Relaxed structures: NbMoN2

The amount of S in NbMoN2 was varied, by putting it in place of one N atom (next to 4 Mo and 2 Nb) in cells of 32, 16 and 8 atoms. In each cell the atoms and the lattice relaxed.

NbMoN2 (Imm2), relaxed in PBEsol (VASP):
{"group": "Imm2", "cell": {"a": 2.886, "b": 11.427, "c": 4.943}, "sites": [["Mo", "4d", 0, 0.1247, 0.9992], ["N", "2a", 0, 0, 0.6678], ["N", "2b", 0, 0.5, 0.6629], ["N", "4d", 0, 0.251, 0.3378], ["Nb", "4d", 0, 0.3745, 0.9977]]}

NbMoN2 (Imm2), relaxed in r2SCAN (VASP):
{"group": "Imm2", "cell": {"a": 2.915, "b": 11.495, "c": 4.97}, "sites": [["Mo", "4d", 0, 0.1245, 0.9993], ["N", "2a", 0, 0, 0.3347], ["N", "2b", 0, 0.5, 0.3371], ["N", "4d", 0, 0.2513, 0.6605], ["Nb", "4d", 0, 0.3744, 0.0043]]}

S substituting for N (next to 4 Mo and 2 Nb) in NbMoN2 (Imm2), 6.25% S, relaxed in PBEsol (VASP):
{"group": "Fmm2", "cell": {"a": 5.833, "b": 23.029, "c": 9.989}, "sites": [["Mo", "8c", 0, 0.1876, 0.001], ["Mo", "8c", 0, 0.1888, 0.4956], ["Mo", "16e", 0.2302, 0.066, 0.7435], ["N", "4a", 0, 0, 0.8321], ["N", "8b", 0.25, 0.25, 0.0821], ["N", "8c", 0, 0.1249, 0.1691], ["N", "8c", 0, 0.13, 0.6671], ["N", "8c", 0, 0.2488, 0.8337], ["N", "8d", 0.2471, 0, 0.5825], ["N", "16e", 0.2472, 0.1262, 0.9195], ["Nb", "8c", 0, 0.0626, 0.001], ["Nb", "8c", 0, 0.066, 0.5103], ["Nb", "16e", 0.244, 0.1882, 0.2511], ["S", "4a", 0, 0, 0.3268]]}

S substituting for N (next to 4 Mo and 2 Nb) in NbMoN2 (Imm2), 12.5% S, relaxed in PBEsol (VASP):
16
Lattice="-2.9546 0 -5.0591 -2.9469 0 5.0547 1.4773 5.7899 2.5296" pbc="T T T"
N -2.958 0 -3.358
Mo -1.591 1.523 -2.451
N -2.938 2.996 -1.704
N -4.416 0 -0.823
N -1.492 0 -0.841
Nb -2.967 1.502 -0.144
Mo -2.83 4.28 0.099
Mo -0.113 4.267 0.079
N -1.46 2.794 0.825
N -4.444 2.905 0.807
S -2.946 0 1.741
Nb -1.489 4.288 2.385
Nb -4.408 4.357 2.487
Mo -1.353 1.51 2.628
N -2.967 2.885 3.337
Nb -2.93 1.433 5.016

S substituting for N (next to 4 Mo and 2 Nb) in NbMoN2 (Imm2), 25% S, relaxed in PBEsol (VASP):
8
Lattice="-3.0029 0 0 0 0 -5.2089 1.5014 -5.8648 -2.6044" pbc="T T T"
Nb 0 -1.492 -5.439
Mo 0 -4.241 -4.998
N -1.501 -2.811 -4.36
S 0 0 -3.422
Nb -1.501 -4.372 -2.835
Mo -1.501 -1.624 -2.393
N 0 -3.054 -1.755
N -1.501 0 -0.842

S substituting for N (next to 4 Mo and 2 Nb) in NbMoN2 (Imm2), 25% S, relaxed in r2SCAN (VASP):
8
Lattice="-3.0422 0 0 0 0 -5.288 1.5211 -5.8885 -2.644" pbc="T T T"
Nb 0 -1.505 -5.565
Mo 0 -4.256 -5.039
N -1.521 -2.803 -4.422
S 0 0 -3.477
Nb -1.521 -4.383 -2.921
Mo -1.521 -1.632 -2.395
N 0 -3.085 -1.778
N -1.521 0 -0.842
